La3YFe4O12 (Im-3m)

La3YFe4O12 was built from LaAlO3 (Pm-3m) by replacing 25% of the La by Y in an ordered pattern, then replacing Al by Fe.

How was it computed?
VASP relaxed the cell in PBEsol, with PBE PAW potentials (O, Fe, Y_sv, La), a 520 eV cutoff, Gaussian smearing of 0.1 eV. A copy was also relaxed with the machine-learned potential PET-OMat-S.

Computing times, on virtual CPUs of a shared server
Method | k-points | One run
PBEsol (VASP) | 6×6×6 | 2.3 min on 12 CPUs
PET-OMat-S | n/a | under 1 s on 1 CPU
One run is the wall time to compute the 20-atom cell from scratch, at fixed geometry with those k-points, plus any analysis of its bands, orbitals and charges, which differs between methods.

A machine-learned potential finds that this structure, once disturbed, distorts and gains at least 129 meV per atom. The density of states is a broadened average over interpolated bands, and can be 20% or more from the value at the Fermi level itself. PBEsol often misses the gap of magnetic compounds like this one. The spins were started parallel, and another order may lie lower.

What does the calculation predict?
Property | PBEsol | PET-OMat-S
Formation energy (eV/atom) | −2.454 | n/a
Spin moment per atom (μB) | 0.55 | n/a
Volume per atom (Å³) | 10.88 | 12.18
Density of states within 0.4 eV of E_F (states/eV per atom) | 0.48 | n/a

It has no band gap in PBEsol, and the states at the Fermi level are mainly Fe d.

What is known of its stability?
At 0 K, PET-OMat-S finds it unstable, with imaginary vibration at the zone centre (down to 242i cm⁻¹).

Where are the atoms?
data_La3YFe4O12
_symmetry_space_group_name_H-M 'Im-3m'
_symmetry_Int_Tables_number 229
_cell_length_a 7.578
_cell_length_b 7.578
_cell_length_c 7.578
_cell_angle_alpha 90
_cell_angle_beta 90
_cell_angle_gamma 90
loop_
_atom_site_label
_atom_site_fract_x
_atom_site_fract_y
_atom_site_fract_z
O1 0 0.247 0.247
Fe1 0.25 0.25 0.25
Y1 0 0 0
La1 0 0 0.5